Relaxed structures: Sr2N2I

In Sr2N2I, one Sr atom in 12 was replaced by Na or La. All runs used one cell of 30 atoms, in which the atoms and the lattice relaxed.

Sr2N2I (P-1), relaxed in r2SCAN:
{"group": "P-1", "cell": {"a": 4.27, "b": 7.004, "c": 8.191, "alpha": 79.69, "beta": 74.89, "gamma": 89.99}, "sites": [["I", "2i", 0.2706, 0.75, 0], ["N", "2i", 0.1388, 0.9739, 0.4548], ["N", "2i", 0.4065, 0.4739, 0.4547], ["Sr", "2i", 0.0436, 0.3427, 0.3202], ["Sr", "2i", 0.3638, 0.1574, 0.6798]]}

Sr2N2I (started in P-1), relaxed in PBEsol (doubtful: it relaxed to a cell whose proportions differ from the given one's by over 8%):
{"group": "C2/c", "cell": {"a": 15.585, "b": 4.209, "c": 6.917, "beta": 100.47}, "sites": [["I", "4e", 0, 0.2783, 0.25], ["N", "8f", 0.2273, 0.3677, 0.0259], ["Sr", "8f", 0.1592, 0.1989, 0.6551]]}

Na substituting for Sr in Sr2N2I (P-1), 1 in 12, relaxed in r2SCAN:
30
Lattice="-1.281 -4.2492 6.8879 -6.5433 -2.1611 -6.9096 7.8552 -6.4485 -0.0412" pbc="T T T"
I -6.78 -3.245 -5.213
Sr -1.625 -7.71 -4.559
N -2.868 -5.87 -3.65
N -3.651 -4.87 -3.297
Sr 2.978 -5.128 -2.365
Sr -4.89 -3.022 -2.424
I 0.367 -11.713 -1.791
I 0.356 -7.406 -1.76
I 0.297 -3.121 -1.743
Sr -2.216 -9.521 -1.153
Sr -2.287 -5.194 -1.132
Sr 5.544 -7.268 -1.002
N 4.305 -9.169 -0.238
N -3.476 -7.091 -0.234
N 4.341 -4.882 -0.197
N -4.204 -8.098 0.092
N -4.332 -3.691 0.128
N 3.547 -5.881 0.174
Na -5.585 -5.402 1.026
Sr 2.286 -7.685 1.059
Sr 2.333 -3.471 1.056
I -0.329 -9.694 1.704
I -0.34 -5.432 1.702
Sr 4.89 -9.853 2.309
Sr -2.994 -7.666 2.313
N 3.668 -8.022 3.222
N -4.245 -5.776 3.244
N 2.963 -11.226 3.636
N 2.908 -7.018 3.601
Sr 1.678 -5.168 4.527

Na substituting for Sr in Sr2N2I (P-1), 1 in 12, relaxed in PBEsol (doubtful: it relaxed to a cell whose proportions differ from the given one's by over 8%):
30
Lattice="-1.2531 -4.1824 6.8126 -6.4692 -2.1236 -6.8447 7.7516 -6.3423 -0.0252" pbc="T T T"
Sr -1.605 -7.601 -4.489
N -2.842 -5.774 -3.615
N -2.924 -1.513 -3.604
N -3.616 -4.78 -3.266
Sr 2.925 -5.024 -2.35
Sr -4.842 -2.943 -2.42
I 0.351 -11.488 -1.765
I 0.348 -7.248 -1.735
I 0.296 -3.04 -1.722
Sr -2.188 -9.328 -1.12
Sr -2.255 -5.076 -1.099
Sr 5.486 -7.144 -0.979
N 4.249 -9.016 -0.226
N -3.437 -6.954 -0.236
N 4.276 -4.79 -0.181
N -4.161 -7.961 0.093
N -4.273 -3.65 0.123
N 3.505 -5.788 0.18
Sr 2.255 -7.593 1.034
Na -5.486 -5.396 0.967
Sr 2.283 -3.42 1.038
I -0.327 -9.568 1.689
I -0.329 -5.378 1.686
I -0.244 -1.102 1.68
Sr 4.848 -9.708 2.313
Sr -2.934 -7.561 2.301
N 3.629 -7.891 3.198
N 2.929 -11.037 3.614
N 2.872 -6.892 3.566
Sr 1.65 -5.06 4.47

La substituting for Sr in Sr2N2I (P-1), 1 in 12, relaxed in r2SCAN:
30
Lattice="-1.3136 -4.2502 6.8443 -6.6416 -2.1287 -6.8328 7.9445 -6.3661 -0.0099" pbc="T T T"
Sr -1.685 -7.616 -4.516
N -2.928 -5.794 -3.601
N 4.183 -6.97 -3.32
N -3.744 -4.836 -3.228
Sr 2.977 -5.127 -2.332
Sr -4.977 -3.001 -2.329
I 0.317 -11.594 -1.695
I 0.317 -7.352 -1.706
I 0.321 -3.102 -1.715
Sr -2.361 -9.337 -1.069
Sr 5.585 -7.263 -1.128
Sr -2.348 -5.11 -1.071
N 4.368 -9.085 -0.183
N 4.379 -4.823 -0.194
N -3.583 -6.921 -0.149
N -4.452 -7.87 0.229
N 3.569 -5.796 0.165
N -4.378 -3.715 0.218
Sr 2.343 -7.637 1.086
La -5.524 -5.503 1.105
Sr 2.3 -3.349 1.104
I -0.298 -9.675 1.712
I -0.321 -5.405 1.714
I -0.342 -1.143 1.696
Sr 4.981 -9.732 2.341
Sr -2.96 -7.646 2.32
N 3.73 -7.9 3.249
N -4.194 -5.807 3.193
N 2.904 -6.942 3.608
Sr 1.659 -5.12 4.524

La substituting for Sr in Sr2N2I (P-1), 1 in 12, relaxed in PBEsol (doubtful: it relaxed to a cell whose proportions differ from the given one's by over 8%):
30
Lattice="-1.2813 -4.1907 6.7643 -6.5541 -2.0994 -6.7678 7.8203 -6.2716 0.0072" pbc="T T T"
Sr -1.663 -7.534 -4.448
N -2.89 -5.724 -3.562
N 4.108 -6.86 -3.275
N -3.688 -4.757 -3.199
Sr 2.914 -5.032 -2.316
Sr -4.917 -2.943 -2.323
I 0.309 -11.392 -1.671
I 0.302 -7.215 -1.684
I 0.312 -3.025 -1.694
Sr 5.504 -7.129 -1.092
Sr -2.325 -9.183 -1.036
Sr -2.303 -5.022 -1.049
N 4.298 -8.94 -0.171
N 4.307 -4.745 -0.179
N -3.531 -6.817 -0.149
N -4.385 -7.768 0.217
N 3.51 -5.72 0.172
N -4.314 -3.66 0.204
Sr 2.293 -7.543 1.064
La -5.458 -5.447 1.063
Sr 2.262 -3.327 1.076
I -0.289 -9.575 1.694
I -0.314 -5.361 1.695
I -0.324 -1.156 1.673
Sr 4.911 -9.613 2.336
Sr -2.905 -7.558 2.309
N 3.67 -7.8 3.223
N -4.124 -5.729 3.15
N 2.869 -6.831 3.573
Sr 1.636 -5.02 4.453
